Relaxed structures from a DFT study of interstitial Ta in BP (F-43m)

They can include metastable forms and reference structures, such as a clean host or a free molecule. Learned potentials proposed many of the starting structures, and made any amorphous part.

A periodic cell (B27P27Ta, charge +3), relaxed in r2SCAN with forces of up to 0.16 eV/Å left:
55
Lattice="-6.8043 0 6.8043 0 6.8043 6.8043 -6.8043 6.8043 0" pbc="T T T"
B -2.25 2.253 0.034
B -4.558 4.55 0.032
B -6.807 6.805 0.029
B -6.765 4.554 2.248
B -2.255 0.023 2.258
B -4.536 2.268 2.28
B -0.03 2.254 2.257
B -2.269 4.534 2.279
B -4.553 6.773 2.25
P -3.403 3.402 3.397
P -5.66 5.662 3.4
P -7.949 7.947 3.402
B -2.275 2.274 4.537
B -4.531 4.528 4.539
B -6.806 6.804 4.505
B -6.776 2.239 4.586
B -8.934 4.623 4.586
B -11.365 6.823 4.583
B -2.241 6.778 4.583
B -4.641 8.953 4.592
B -6.828 11.364 4.587
P -5.667 3.4 5.664
P -7.892 5.726 5.716
P -3.4 5.661 5.662
P -10.205 7.944 5.662
P -5.724 7.884 5.717
P -7.943 10.202 5.664
B -4.57 2.236 6.763
B -6.801 4.518 6.809
B -2.237 4.565 6.763
B -9.094 6.81 6.812
B -4.514 6.797 6.81
B -6.811 9.087 6.811
P -10.22 10.216 7.698
P -7.943 3.413 7.946
P -10.197 5.66 7.944
P -5.706 5.708 7.906
P -12.474 7.94 7.944
P -7.907 7.901 7.91
P -3.413 7.944 7.946
P -5.665 10.193 7.943
P -7.939 12.468 7.944
B -4.57 4.545 8.891
B -9.034 9.062 8.905
B -6.806 6.803 9.103
P -7.943 5.662 10.206
P -5.666 7.942 10.207
Ta -10.194 10.194 10.192
P -10.256 7.744 10.266
P -12.645 10.183 10.258
P -7.737 10.251 10.261
P -10.183 12.642 10.255
P -7.935 7.934 12.49
P -12.482 12.479 12.495
P -10.214 10.204 12.622

A periodic cell (B27P27Ta, charge +3, net moment 2 μB), relaxed in r2SCAN with forces of up to 0.14 eV/Å left:
55
Lattice="-6.8043 0 6.8043 0 6.8043 6.8043 -6.8043 6.8043 0" pbc="T T T"
B -2.245 2.247 0.027
B -4.559 4.553 0.026
B -6.805 6.803 0.017
B -0.038 2.239 2.25
B -6.766 4.562 2.249
B -2.239 0.034 2.251
B -4.533 2.27 2.277
B -2.271 4.531 2.277
B -4.565 6.767 2.252
P -3.402 3.4 3.399
P -5.666 5.664 3.407
P -7.943 7.942 3.407
B -2.274 2.272 4.538
B -4.53 4.529 4.537
B -6.804 6.803 4.522
B -4.564 0.026 4.569
B -6.775 2.24 4.572
B -8.951 4.649 4.583
B -0.028 4.561 4.572
B -2.24 6.774 4.569
B -4.657 8.956 4.586
P -5.665 3.403 5.662
P -7.894 5.714 5.729
P -3.403 5.661 5.662
P -10.206 7.944 5.662
P -5.716 7.891 5.73
P -7.943 10.202 5.662
B -4.566 2.239 6.777
B -6.798 4.512 6.814
B -2.238 4.561 6.776
B -9.097 6.81 6.813
B -4.512 6.795 6.813
B -6.811 9.093 6.814
P -10.206 10.205 7.734
P -7.945 3.406 7.943
P -10.202 5.661 7.944
P -5.703 5.704 7.905
P -12.477 7.936 7.941
P -7.905 7.901 7.905
P -3.407 7.944 7.944
P -5.663 10.199 7.943
P -7.935 12.474 7.94
B -4.601 4.58 8.959
B -9.005 9.027 8.961
B -6.804 6.802 9.098
P -7.943 5.66 10.203
P -10.24 7.749 10.232
P -5.664 7.943 10.203
P -12.662 10.178 10.226
Ta -10.209 10.204 10.215
P -7.749 10.23 10.224
P -10.173 12.661 10.231
P -7.933 7.931 12.479
P -12.48 12.478 12.48
P -10.207 10.203 12.636

A periodic cell (B27P27Ta, charge +1), relaxed in r2SCAN with forces of up to 0.22 eV/Å left:
55
Lattice="-6.8043 0 6.8043 0 6.8043 6.8043 -6.8043 6.8043 0" pbc="T T T"
B -2.246 2.257 0.025
B -4.546 4.55 0.022
B -0.054 2.221 2.226
B -4.585 6.743 2.224
B -4.531 2.272 2.28
B -2.268 4.534 2.271
B -6.786 4.558 2.271
B -9.046 6.82 2.272
P -3.399 3.404 3.401
P -5.679 5.67 3.407
P -7.936 7.931 3.406
B -4.537 4.533 4.541
B -2.26 6.779 4.55
B -4.685 8.922 4.454
B -9.075 9.072 4.54
B -6.786 2.259 4.57
B -0.024 4.542 4.552
B -11.347 6.819 4.567
B -6.773 6.836 4.55
B -8.903 4.691 4.705
P -5.673 3.401 5.667
P -3.401 5.668 5.665
P -10.206 7.936 5.666
P -5.669 7.942 5.72
P -7.939 10.205 5.666
P -7.847 5.765 5.76
B -4.578 2.224 6.757
B -6.782 4.539 6.831
B -2.26 4.542 6.782
B -9.071 6.828 6.832
B -4.507 6.803 6.822
B -0.017 6.784 6.795
B -6.805 9.1 6.825
P -10.24 10.176 7.733
P -7.937 3.402 7.932
P -10.206 5.667 7.931
P -5.674 5.696 7.933
P -12.497 7.913 7.909
P -7.917 7.934 7.934
P -3.396 7.945 7.95
P -5.662 10.211 7.949
P -7.948 12.46 7.94
B -4.684 4.42 8.911
B -9.188 8.922 8.925
B -6.799 6.811 9.101
P -7.939 5.667 10.206
P -10.255 7.736 10.161
P -5.662 7.946 10.21
P -12.67 10.16 10.166
Ta -10.175 10.234 10.223
P -7.778 10.335 10.335
P -10.075 12.629 10.332
P -7.949 7.936 12.463
P -12.474 12.46 12.463
P -10.081 10.325 12.622

A periodic cell (B27P27Ta, charge +1, net moment 2 μB), relaxed in r2SCAN with forces of up to 0.15 eV/Å left:
55
Lattice="-6.8043 0 6.8043 0 6.8043 6.8043 -6.8043 6.8043 0" pbc="T T T"
B -4.566 4.544 0.024
B -2.255 0.015 2.242
B -0.058 2.215 2.234
B -6.788 4.545 2.248
B -4.569 6.771 2.247
B -2.281 4.521 2.267
P -3.411 3.387 3.392
P -5.677 5.658 3.39
P -7.954 7.916 3.388
B -2.282 2.252 4.53
B -4.546 4.519 4.528
B -6.808 6.795 4.521
B -4.56 0.012 4.559
B -6.798 2.243 4.554
B -0.041 4.542 4.553
B -8.971 4.661 4.624
B -2.264 6.773 4.551
B -4.649 8.999 4.589
P -5.681 3.389 5.657
P -7.885 5.697 5.72
P -3.413 5.653 5.652
P -10.222 7.923 5.657
P -5.705 7.896 5.69
P -7.952 10.193 5.655
B -4.573 2.22 6.757
B -6.8 4.518 6.816
B -2.262 4.539 6.768
B -9.092 6.796 6.809
B -4.527 6.788 6.803
B -2.26 9.046 6.819
B -6.812 9.075 6.8
B -6.818 13.587 6.8
P -10.212 10.16 7.732
P -7.951 3.389 7.927
P -10.217 5.659 7.934
P -5.698 5.686 7.909
P -12.494 7.919 7.918
P -7.917 7.902 7.902
P -3.41 7.929 7.929
P -5.678 10.195 7.931
P -7.954 12.458 7.926
B -4.708 4.452 8.91
B -9.039 8.995 8.949
B -6.809 6.793 9.089
B -4.543 9.062 9.07
P -7.953 5.656 10.197
P -10.216 7.784 10.184
P -5.672 7.928 10.199
P -12.689 10.158 10.182
Ta -10.238 10.249 10.174
P -7.804 10.223 10.212
P -10.095 12.654 10.297
P -7.95 7.926 12.464
P -12.484 12.458 12.459
P -10.209 10.211 12.617

A periodic cell (B27P27Ta, charge -1), relaxed in r2SCAN with forces of up to 0.20 eV/Å left:
55
Lattice="-6.8043 0 6.8043 0 6.8043 6.8043 -6.8043 6.8043 0" pbc="T T T"
B -2.264 2.273 0.04
B -4.561 4.558 0.043
B -2.257 0.051 2.243
B -6.776 4.571 2.243
B -0.046 2.236 2.282
B -4.54 2.286 2.275
B -2.28 4.545 2.292
B -4.581 6.782 2.281
P -3.414 3.411 3.417
P -5.697 5.68 3.412
P -7.954 7.929 3.41
B -8.826 4.79 4.514
B -6.802 2.291 4.561
B -4.555 4.542 4.554
B -0.041 4.559 4.563
B -11.333 6.827 4.562
B -6.833 6.8 4.568
B -2.267 6.785 4.569
B -9.088 9.073 4.554
B -4.581 8.999 4.708
P -5.69 3.406 5.688
P -3.417 5.676 5.683
P -10.226 7.939 5.686
P -5.72 7.914 5.688
P -7.958 10.216 5.681
P -7.91 5.71 5.774
B -4.577 2.24 6.782
B -2.288 4.545 6.809
B -4.539 6.818 6.82
B -0.013 6.809 6.8
B -6.817 9.092 6.82
B -6.797 4.553 6.857
B -9.082 6.832 6.857
P -10.27 10.19 7.799
P -5.676 5.7 7.949
P -12.5 7.931 7.94
P -3.398 7.955 7.936
P -5.678 10.231 7.937
P -7.954 12.482 7.931
P -7.941 3.407 7.956
P -10.222 5.684 7.956
P -7.936 7.959 7.956
B -4.746 4.429 8.941
B -9.153 8.937 9.004
B -6.805 6.826 9.109
P -7.949 5.684 10.229
P -10.207 7.779 10.177
P -5.668 7.956 10.221
P -12.662 10.237 10.152
Ta -10.195 10.271 10.249
P -7.776 10.362 10.266
P -10.039 12.664 10.3
P -7.956 7.963 12.472
P -12.471 12.474 12.469
P -10.32 10.118 12.649

A periodic cell (B27P27Ta, charge -3), relaxed in r2SCAN with forces of up to 0.11 eV/Å left:
55
Lattice="-6.8043 0 6.8043 0 6.8043 6.8043 -6.8043 6.8043 0" pbc="T T T"
B -2.261 2.25 0.044
B -2.27 0.019 2.266
B -4.534 2.263 2.274
B -0.013 2.272 2.281
B -6.782 4.54 2.277
B -4.567 6.76 2.252
P -3.396 3.401 3.393
P -5.683 5.67 3.393
P -7.938 7.932 3.396
B -4.543 4.53 4.535
B -6.802 6.811 4.547
B -2.267 6.791 4.524
B -9.074 9.069 4.546
B -6.772 2.242 4.553
B -0.031 4.568 4.566
B -11.334 6.82 4.559
B -8.906 4.495 4.763
B -4.677 9.197 4.768
P -5.681 3.393 5.666
P -7.94 5.708 5.691
P -3.399 5.665 5.659
P -10.203 7.938 5.67
P -5.667 7.94 5.662
P -7.934 10.204 5.668
B -4.567 2.258 6.768
B -11.326 4.555 6.834
B -6.81 4.551 6.803
B -9.05 6.82 6.82
B -4.533 6.798 6.805
B -0.012 6.8 6.813
B -6.78 9.071 6.804
B -9.062 11.324 6.785
P -10.151 10.094 7.77
P -7.934 3.404 7.928
P -10.193 5.686 7.923
P -5.674 5.667 7.899
P -12.486 7.943 7.935
P -7.879 7.916 7.899
P -3.4 7.93 7.929
P -5.663 10.205 7.922
P -7.95 12.458 7.943
B -9.171 8.807 8.834
B -9.068 4.54 9.078
B -6.785 6.797 9.066
B -4.681 4.712 9.15
P -10.149 7.773 10.058
P -10.277 12.61 10.127
P -7.934 5.674 10.205
P -5.663 7.929 10.21
P -12.617 10.232 10.232
Ta -10.162 10.182 10.172
P -7.778 10.304 10.332
P -7.953 7.941 12.46
P -12.46 12.472 12.471
P -10.19 10.201 12.628

A periodic cell (B27P27Ta, charge +5), relaxed in r2SCAN with forces of up to 0.15 eV/Å left:
55
Lattice="-6.8043 0 6.8043 0 6.8043 6.8043 -6.8043 6.8043 0" pbc="T T T"
B -2.248 2.225 0.026
B -4.578 4.554 0.026
B -2.258 0.02 2.239
B -0.047 2.238 2.234
B -4.567 6.759 2.238
B -2.281 4.521 2.26
P -3.413 3.39 3.38
P -5.667 5.643 3.39
P -7.962 7.941 3.39
B -2.286 2.265 4.516
B -4.54 4.514 4.516
B -6.816 6.791 4.473
B -4.586 0.02 4.572
B -6.787 2.218 4.57
B -8.991 4.598 4.592
B -0.038 4.561 4.57
B -2.24 6.76 4.572
B -4.639 8.981 4.591
P -5.673 3.398 5.641
P -3.422 5.642 5.644
P -10.208 7.941 5.645
P -7.957 10.186 5.64
P -7.9 5.709 5.695
P -5.732 7.872 5.695
B -4.578 2.231 6.765
B -6.814 4.497 6.784
B -2.246 4.548 6.764
B -9.11 6.794 6.785
B -4.52 6.789 6.785
B -6.817 9.086 6.783
B -6.815 13.596 6.826
P -10.217 10.195 7.725
P -7.957 3.404 7.929
P -10.205 5.651 7.932
P -5.733 5.711 7.868
P -12.484 7.929 7.938
P -7.897 7.873 7.868
P -3.426 7.932 7.932
P -5.674 10.179 7.929
P -7.95 12.459 7.939
B -4.633 4.598 8.955
B -8.998 8.985 8.955
B -6.778 11.346 9.038
B -6.816 6.791 9.081
B -4.545 9.063 9.065
P -7.957 5.648 10.185
P -10.2 7.727 10.198
P -5.673 7.935 10.184
P -12.683 10.212 10.191
Ta -10.219 10.192 10.205
P -7.749 10.176 10.19
P -10.234 12.662 10.198
P -7.937 7.913 12.485
P -12.497 12.475 12.485
P -10.218 10.193 12.675

A periodic cell (B27P27Ta, charge -2, net moment 1 μB), relaxed in r2SCAN with forces of up to 0.16 eV/Å left:
55
Lattice="-6.8043 0 6.8043 0 6.8043 6.8043 -6.8043 6.8043 0" pbc="T T T"
B -2.268 2.277 0.035
B -4.55 4.553 0.034
B -2.252 0.06 2.241
B -6.768 4.575 2.243
B -0.048 2.24 2.288
B -4.541 2.285 2.277
B -2.277 4.549 2.3
B -4.582 6.78 2.288
P -3.41 3.417 3.416
P -5.699 5.677 3.416
P -7.956 7.931 3.414
B -8.821 4.805 4.517
B -6.801 2.3 4.555
B -2.285 2.271 4.556
B -4.554 4.542 4.557
B -0.035 4.552 4.565
B -11.327 6.829 4.557
B -6.83 6.803 4.572
B -2.271 6.79 4.568
B -4.606 8.982 4.688
P -5.688 3.409 5.688
P -3.417 5.679 5.687
P -10.221 7.942 5.688
P -5.719 7.915 5.689
P -7.956 10.213 5.688
P -7.91 5.715 5.776
B -4.574 2.245 6.783
B -2.289 4.54 6.814
B -4.547 6.818 6.832
B -6.813 9.089 6.834
B -6.794 4.558 6.858
B -9.075 6.833 6.858
P -10.262 10.19 7.802
P -12.498 7.935 7.943
P -3.398 7.959 7.933
P -5.672 10.232 7.935
P -7.951 12.484 7.931
P -7.944 3.411 7.955
P -10.22 5.685 7.954
P -5.676 5.69 7.953
P -7.944 7.961 7.959
B -4.773 4.399 8.934
B -9.204 8.882 8.981
B -6.802 6.829 9.105
P -7.948 5.683 10.233
P -10.219 7.792 10.19
P -5.668 7.958 10.215
P -12.646 10.219 10.177
Ta -10.176 10.28 10.235
P -7.774 10.384 10.274
P -10.031 12.664 10.292
P -7.957 7.969 12.462
P -12.465 12.475 12.461
P -10.325 10.104 12.625
B -6.814 6.813 13.601

A periodic cell (B27P27Ta, net moment 1 μB), relaxed in r2SCAN with forces of up to 0.17 eV/Å left:
55
Lattice="-6.8043 0 6.8043 0 6.8043 6.8043 -6.8043 6.8043 0" pbc="T T T"
B -2.252 2.259 0.024
B -4.549 4.551 0.025
B -0.048 2.228 2.236
B -4.576 6.754 2.233
B -4.532 2.271 2.277
B -2.271 4.532 2.274
B -6.785 4.562 2.269
B -9.044 6.823 2.27
P -3.4 3.403 3.404
P -5.677 5.672 3.403
P -7.935 7.929 3.403
B -4.538 4.532 4.541
B -4.669 8.932 4.482
B -9.075 9.068 4.541
B -6.787 2.263 4.564
B -0.023 4.541 4.554
B -11.345 6.82 4.565
B -6.778 6.829 4.551
B -2.261 6.781 4.551
B -8.921 4.683 4.692
P -5.673 3.399 5.669
P -3.399 5.667 5.666
P -10.207 7.932 5.669
P -5.675 7.933 5.711
P -7.94 10.206 5.667
P -7.855 5.745 5.751
B -4.57 2.229 6.76
B -6.783 4.538 6.836
B -2.258 4.543 6.782
B -9.067 6.821 6.834
B -4.512 6.802 6.821
B -0.015 6.79 6.796
B -6.804 9.095 6.822
P -10.236 10.175 7.745
P -7.94 3.397 7.934
P -10.21 5.667 7.934
P -5.673 5.691 7.934
P -12.492 7.92 7.914
P -7.915 7.934 7.935
P -3.393 7.941 7.944
P -5.667 10.213 7.944
P -7.945 12.465 7.936
B -4.684 4.437 8.923
B -9.159 8.931 8.936
B -6.797 6.809 9.102
P -7.938 5.668 10.207
P -10.245 7.752 10.163
P -5.663 7.944 10.215
P -12.659 10.168 10.169
Ta -10.2 10.22 10.201
P -7.785 10.323 10.303
P -10.076 12.629 10.319
P -7.95 7.941 12.462
P -12.472 12.462 12.464
P -10.101 10.316 12.624

A periodic cell (B27P27Ta, charge +2, net moment 1 μB), relaxed in r2SCAN with forces of up to 0.16 eV/Å left:
55
Lattice="-6.8043 0 6.8043 0 6.8043 6.8043 -6.8043 6.8043 0" pbc="T T T"
B -2.242 2.247 0.027
B -4.548 4.547 0.027
B -0.053 2.219 2.233
B -4.566 6.769 2.248
B -4.529 2.268 2.279
B -2.269 4.533 2.275
B -6.779 4.55 2.268
B -9.043 6.823 2.262
P -3.399 3.4 3.399
P -5.666 5.666 3.406
P -7.942 7.932 3.404
B -2.272 2.268 4.54
B -4.532 4.53 4.538
B -6.785 6.819 4.532
B -4.671 8.981 4.533
B -4.551 0.021 4.57
B -6.781 2.246 4.574
B -0.03 4.555 4.561
B -2.249 6.782 4.561
B -8.936 4.673 4.659
P -5.67 3.405 5.665
P -7.864 5.742 5.744
P -3.403 5.667 5.661
P -10.211 7.941 5.664
P -5.688 7.919 5.72
P -7.941 10.206 5.664
B -4.575 2.226 6.763
B -6.792 4.531 6.821
B -2.25 4.554 6.775
B -9.086 6.821 6.823
B -4.51 6.799 6.819
B -6.806 9.098 6.817
B -6.808 13.587 6.811
P -10.214 10.176 7.721
P -7.94 3.404 7.937
P -10.201 5.667 7.941
P -5.69 5.7 7.919
P -12.489 7.921 7.923
P -7.908 7.919 7.918
P -3.4 7.94 7.949
P -5.661 10.202 7.949
P -7.942 12.462 7.943
B -4.697 4.441 8.909
B -9.091 9.002 8.931
B -6.8 6.807 9.1
P -7.942 5.667 10.204
P -10.227 7.772 10.202
P -5.66 7.941 10.206
P -12.69 10.162 10.188
Ta -10.212 10.26 10.201
P -7.784 10.261 10.283
P -10.083 12.66 10.321
P -7.934 7.928 12.478
P -12.471 12.464 12.468
P -10.14 10.253 12.619

A periodic cell (B27P27Ta, charge +2, net moment 3 μB), relaxed in r2SCAN with forces of up to 0.12 eV/Å left:
55
Lattice="-6.8043 0 6.8043 0 6.8043 6.8043 -6.8043 6.8043 0" pbc="T T T"
B -2.244 2.242 0.039
B -4.561 4.558 0.039
B -6.804 6.802 0.014
B -2.244 0.03 2.253
B -0.031 2.242 2.252
B -4.533 2.269 2.277
B -2.271 4.531 2.277
B -6.774 4.558 2.253
B -4.561 6.77 2.253
P -3.402 3.4 3.4
P -5.667 5.664 3.4
P -7.942 7.941 3.4
B -2.271 2.27 4.537
B -4.533 4.53 4.538
B -6.804 6.803 4.52
B -4.56 0.028 4.572
B -6.778 2.243 4.571
B -8.986 4.621 4.621
B -0.027 4.558 4.57
B -2.244 6.773 4.572
B -4.62 8.983 4.62
P -5.666 3.401 5.664
P -7.897 5.708 5.704
P -3.405 5.663 5.665
P -10.204 7.942 5.665
P -5.711 7.898 5.703
P -7.943 10.203 5.664
B -4.56 2.243 6.781
B -6.804 4.516 6.809
B -2.244 4.557 6.781
B -9.089 6.802 6.809
B -4.519 6.803 6.809
B -6.804 9.089 6.809
P -10.206 10.205 7.761
P -7.941 3.401 7.941
P -10.205 5.665 7.942
P -5.706 5.704 7.898
P -12.475 7.935 7.938
P -7.902 7.901 7.898
P -3.403 7.94 7.942
P -5.668 10.204 7.942
P -7.937 12.474 7.938
B -4.616 4.616 8.98
B -8.993 8.991 8.979
B -6.804 6.803 9.096
P -7.943 5.663 10.205
P -10.21 7.758 10.205
P -5.666 7.942 10.206
P -12.65 10.202 10.201
Ta -10.205 10.207 10.208
P -7.764 10.207 10.201
P -10.203 12.651 10.204
P -7.937 7.934 12.481
P -12.476 12.474 12.48
P -10.206 10.204 12.659

A periodic cell (B27P27Ta, charge +4, net moment 1 μB), relaxed in r2SCAN with forces of up to 0.16 eV/Å left:
55
Lattice="-6.8043 0 6.8043 0 6.8043 6.8043 -6.8043 6.8043 0" pbc="T T T"
B -2.242 2.245 0.037
B -4.563 4.556 0.036
B -6.805 6.803 0.031
B -0.035 2.249 2.25
B -6.767 4.554 2.248
B -2.249 0.03 2.252
B -4.535 2.269 2.278
B -2.271 4.532 2.279
B -4.556 6.769 2.25
P -3.403 3.401 3.398
P -5.659 5.658 3.403
P -7.949 7.949 3.404
B -2.275 2.274 4.535
B -4.53 4.527 4.536
B -6.805 6.803 4.5
B -4.567 0.024 4.583
B -6.777 2.235 4.584
B -8.958 4.62 4.593
B -0.026 4.565 4.585
B -2.236 6.774 4.584
B -4.635 8.971 4.595
P -5.664 3.404 5.66
P -7.891 5.721 5.714
P -3.405 5.657 5.661
P -10.203 7.948 5.66
P -5.72 7.886 5.714
P -7.945 10.2 5.66
B -4.568 2.239 6.771
B -6.8 4.514 6.804
B -2.237 4.561 6.772
B -9.097 6.808 6.806
B -4.513 6.798 6.804
B -6.81 9.091 6.806
P -10.211 10.209 7.723
P -7.944 3.416 7.943
P -10.194 5.66 7.944
P -5.713 5.715 7.897
P -12.473 7.939 7.946
P -7.898 7.893 7.9
P -3.415 7.945 7.944
P -5.665 10.191 7.943
P -7.939 12.469 7.946
B -4.594 4.578 8.934
B -9.012 9.03 8.944
B -6.805 6.803 9.101
P -7.944 5.66 10.203
P -10.22 7.742 10.235
P -5.664 7.945 10.203
P -12.663 10.198 10.229
Ta -10.204 10.204 10.211
P -7.743 10.217 10.23
P -10.2 12.661 10.23
P -7.931 7.928 12.494
P -12.483 12.481 12.495
P -10.208 10.204 12.657

A periodic cell (B64P64Ta, charge +1), relaxed in r2SCAN with forces of up to 0.21 eV/Å left:
129
Lattice="-9.0723 0 9.0723 0 9.0723 9.0723 -9.0723 9.0723 0" pbc="T T T"
B -4.499 4.535 0.035
B -6.804 6.842 0.036
B -0.026 2.242 2.244
B -4.536 2.267 2.269
B -6.798 4.541 2.274
B -2.276 4.531 2.263
B -9.074 6.806 2.269
B -4.532 6.809 2.276
B -6.81 9.067 2.265
P -3.405 3.4 3.401
P -5.666 5.674 3.408
P -7.939 7.935 3.402
P -10.219 10.195 3.401
B -6.799 2.272 4.543
B -2.276 2.263 4.532
B -9.068 4.541 4.544
B -4.534 4.536 4.537
B -0.084 4.472 4.475
B -11.305 6.843 4.538
B -6.804 6.806 4.538
B -2.269 6.799 4.535
B -13.57 9.106 4.54
B -9.078 9.066 4.531
B -4.541 9.07 4.536
B -6.865 11.259 4.478
P -5.667 3.406 5.674
P -7.934 5.674 5.675
P -3.404 5.67 5.67
P -5.67 7.936 5.672
P -10.185 7.962 5.681
P -12.45 10.227 5.681
P -7.964 10.181 5.663
P -10.232 12.447 5.663
B -6.965 13.45 6.691
B -9.072 2.268 6.808
B -11.307 4.536 6.843
B -6.805 4.535 6.807
B -2.271 4.534 6.8
B -9.066 6.809 6.81
B -4.536 6.804 6.805
B -0.033 6.814 6.815
B -15.874 9.106 6.844
B -11.298 9.114 6.819
B -6.807 9.07 6.801
B -2.27 9.071 6.804
B -13.605 11.347 6.81
B -9.076 11.336 6.801
B -4.527 11.305 6.815
B -13.426 6.981 6.987
P -7.941 3.401 7.939
P -5.671 5.67 7.936
P -7.932 7.939 7.942
P -3.403 7.937 7.938
P -5.67 10.193 7.945
P -12.472 12.479 7.942
P -10.219 14.742 7.944
P -10.187 5.681 7.962
P -12.367 8.046 8.049
P -14.733 10.227 7.964
P -10.184 10.226 7.956
P -7.957 12.456 7.964
B -6.809 2.263 9.067
B -9.08 4.532 9.067
B -4.542 4.534 9.07
B -11.298 6.818 9.117
B -6.807 6.798 9.073
B -2.272 6.801 9.072
B -13.596 9.114 9.116
B -9.055 9.079 9.082
B -4.538 9.069 9.072
B -0.004 9.065 9.065
B -6.788 11.342 9.078
B -2.277 11.337 9.065
B -11.332 11.357 9.082
B -9.07 13.626 9.078
P -10.219 3.399 10.196
P -12.453 5.68 10.227
P -7.965 5.662 10.184
P -5.671 7.942 10.197
P -14.733 7.962 10.23
P -10.183 7.952 10.231
P -17.013 10.195 10.196
P -12.458 10.225 10.229
P -7.925 10.214 10.215
P -3.406 10.204 10.203
P -14.75 12.449 10.184
P -10.197 12.487 10.215
P -5.665 12.48 10.215
P -12.471 14.74 10.197
P -7.931 14.748 10.217
P -10.21 17.007 10.203
B -6.867 4.473 11.259
B -9.073 6.801 11.341
B -4.527 6.814 11.308
B -6.787 9.078 11.343
B -2.277 9.065 11.336
B -13.612 11.335 11.336
B -9.064 11.347 11.35
B -11.334 13.624 11.343
B -11.332 9.079 11.359
P -14.792 14.691 12.257
P -10.23 5.662 12.449
P -17.046 12.437 12.441
P -12.472 7.939 12.482
P -7.956 7.966 12.459
P -14.749 10.183 12.451
P -10.198 10.213 12.489
P -5.664 10.213 12.485
P -12.449 12.454 12.455
P -7.932 12.48 12.482
P -10.198 14.747 12.484
P -12.479 17.005 12.48
B -6.97 6.683 13.443
B -13.726 13.442 13.444
B -9.072 9.077 13.629
B -11.336 11.341 13.626
P -10.218 7.942 14.745
P -12.47 10.195 14.744
P -14.791 12.259 14.696
P -10.2 12.48 14.749
P -17.23 14.69 14.695
P -7.93 10.214 14.751
Ta -14.71 14.767 14.77
P -12.307 14.887 14.887
P -14.595 17.176 14.889
P -10.21 10.204 17.008
P -12.481 12.477 17.005
P -17.006 17.005 17.007
P -14.602 14.883 17.179

A periodic cell (B64P64Ta, charge -1), relaxed in r2SCAN with forces of up to 0.16 eV/Å left:
129
Lattice="-9.0723 0 9.0723 0 9.0723 9.0723 -9.0723 9.0723 0" pbc="T T T"
B -6.828 6.845 0.054
B -0.01 2.268 2.268
B -2.275 4.536 2.271
B -4.542 6.804 2.271
B -6.805 9.07 2.271
P -3.406 3.398 3.401
P -5.673 5.667 3.403
P -7.941 7.935 3.402
P -10.211 10.202 3.403
B -4.501 0.056 4.493
B -6.801 2.266 4.535
B -2.269 2.271 4.537
B -9.072 4.536 4.535
B -4.539 4.535 4.536
B -11.29 6.818 4.494
B -6.807 6.802 4.537
B -2.271 6.804 4.543
B -9.075 9.067 4.538
B -4.54 9.071 4.537
B -6.846 11.286 4.517
B -9.101 13.583 4.544
P -5.67 3.401 5.672
P -7.94 5.668 5.671
P -3.405 5.666 5.673
P -10.2 7.943 5.662
P -5.673 7.935 5.67
P -12.46 10.219 5.666
P -7.959 10.185 5.669
P -10.219 12.457 5.673
B -13.392 7.005 6.726
B -6.804 0.025 6.825
B -9.073 2.27 6.803
B -4.537 2.267 6.804
B -11.306 4.536 6.832
B -6.808 4.534 6.804
B -2.272 4.535 6.807
B -9.076 6.801 6.805
B -4.54 6.802 6.805
B -0.059 6.847 6.839
B -11.337 9.077 6.811
B -6.809 9.067 6.803
B -2.272 9.074 6.801
B -9.099 11.307 6.803
B -4.513 11.302 6.798
B -7.042 13.688 7.039
P -7.942 3.4 7.94
P -5.672 5.665 7.938
P -7.94 7.931 7.938
P -3.403 7.937 7.937
P -10.214 10.193 7.94
P -5.67 10.197 7.935
P -12.477 12.471 7.939
P -10.199 5.664 7.954
P -12.458 7.981 7.996
P -14.743 10.212 7.951
P -7.99 12.401 7.965
P -10.224 14.744 7.955
B -9.075 0.006 9.071
B -6.807 2.264 9.068
B -9.079 4.537 9.073
B -4.54 4.531 9.072
B -11.339 6.797 9.09
B -6.809 6.796 9.073
B -2.276 6.801 9.074
B -13.614 9.092 9.1
B -9.076 9.061 9.078
B -4.541 9.069 9.069
B -11.342 11.336 9.075
B -6.804 11.315 9.083
B -9.084 13.596 9.081
B -4.549 13.578 9.109
P -10.216 3.401 10.205
P -12.482 5.663 10.212
P -7.958 5.656 10.194
P -10.207 7.927 10.219
P -5.666 7.932 10.201
P -14.748 7.955 10.224
P -17.013 10.206 10.209
P -12.477 10.208 10.215
P -7.935 10.19 10.212
P -3.407 10.207 10.201
P -14.75 12.455 10.192
P -10.201 12.47 10.203
P -5.672 12.455 10.219
P -12.463 14.737 10.196
P -7.95 14.747 10.217
P -10.207 17.007 10.204
B -6.849 4.5 11.288
B -9.076 6.788 11.347
B -4.513 6.8 11.31
B -11.341 9.069 11.348
B -6.797 9.065 11.341
B -2.271 9.071 11.333
B -13.605 11.332 11.333
B -9.068 11.334 11.342
B -4.543 11.339 11.338
B -11.315 13.607 11.317
B -6.807 13.607 11.341
B -9.072 15.872 11.341
P -14.736 14.671 12.297
P -12.416 12.451 12.426
P -10.213 5.659 12.481
P -12.478 7.933 12.478
P -7.949 7.941 12.467
P -14.754 10.193 12.466
P -10.198 10.199 12.482
P -5.663 10.218 12.458
P -17.024 12.466 12.479
P -7.938 12.472 12.477
P -10.191 14.739 12.454
P -12.47 17.004 12.463
B -13.675 13.398 13.401
B -6.819 6.868 13.558
B -9.071 9.07 13.62
B -11.326 11.332 13.613
P -14.656 12.28 14.609
P -12.463 10.193 14.745
P -7.938 10.209 14.749
P -10.203 12.473 14.745
P -14.679 17.181 14.737
P -10.224 7.953 14.753
P -17.188 14.717 14.839
Ta -14.717 14.698 14.784
P -12.285 14.861 14.825
P -10.212 10.21 17.009
P -12.491 12.483 16.998
P -17.011 17.02 17.017
P -14.887 14.65 17.204
B -11.353 11.348 18.136
